Computed properties of PbZnSn2Se4 (C2/m)

This crystal was derived from PbCdSn2Se4 (C2/m; itself made from PbSnTe2 by substitution) by replacing Cd by Zn.

The geometry is from PBEsol (our DFT code, 420 eV cutoff) under symmetry constraints. Single-point runs followed with the hybrid HSE06 (VASP).

Computing times, on virtual CPUs of a shared AMD EPYC server
Method | k-points | One run
PBEsol (our DFT code) | 6×6×4 | 53 s on 1 CPU
HSE06 (VASP) | 4×4×2 | not given
One run is the wall time to compute the 8-atom cell from scratch, at fixed geometry with those k-points, plus any analysis of its bands, orbitals and charges, which differs between methods.

A machine-learned potential finds that this structure, once disturbed, distorts and gains at least 46 meV per atom. Spin-orbit coupling is left out of the properties listed below, though the crystal holds Pb.

data_PbZnSn2Se4
_symmetry_space_group_name_H-M 'C2/m'
_symmetry_Int_Tables_number 12
_cell_length_a 13.499
_cell_length_b 4.128
_cell_length_c 7.294
_cell_angle_alpha 90
_cell_angle_beta 101.52
_cell_angle_gamma 90
loop_
_atom_site_label
_atom_site_fract_x
_atom_site_fract_y
_atom_site_fract_z
Se1 0.3805 0 0.1654
Se2 0.1129 0 0.3997
Zn1 0 0.5 0.5
Sn1 0.2531 0 0.742
Pb1 0 0 0

Zn has 6 Se at 2.64 to 2.75 Å; Sn has 6 Se at 2.82 to 3.22 Å; Pb has 6 Se at 3.01 to 3.02 Å.

At 0 K, PBEsol finds a vibration that is very soft or unstable.

Property | PBEsol | HSE06
Band gap (eV) | 0.00 | 0.36
Formation energy (eV/atom) | −0.425 | n/a
Volume per atom (Å³) | 24.89 | n/a
Bulk modulus (GPa) | 48 | n/a
Shear modulus (GPa) | 17 | n/a
Debye temperature from elasticity (K) | 179 | n/a

It has no band gap in PBEsol. r2SCAN in the program VASP has no result, as its relaxation didn't settle in 14 steps. The hybrid HISS+SOC in our DFT code has no result, as its relaxation didn't settle in 14 steps.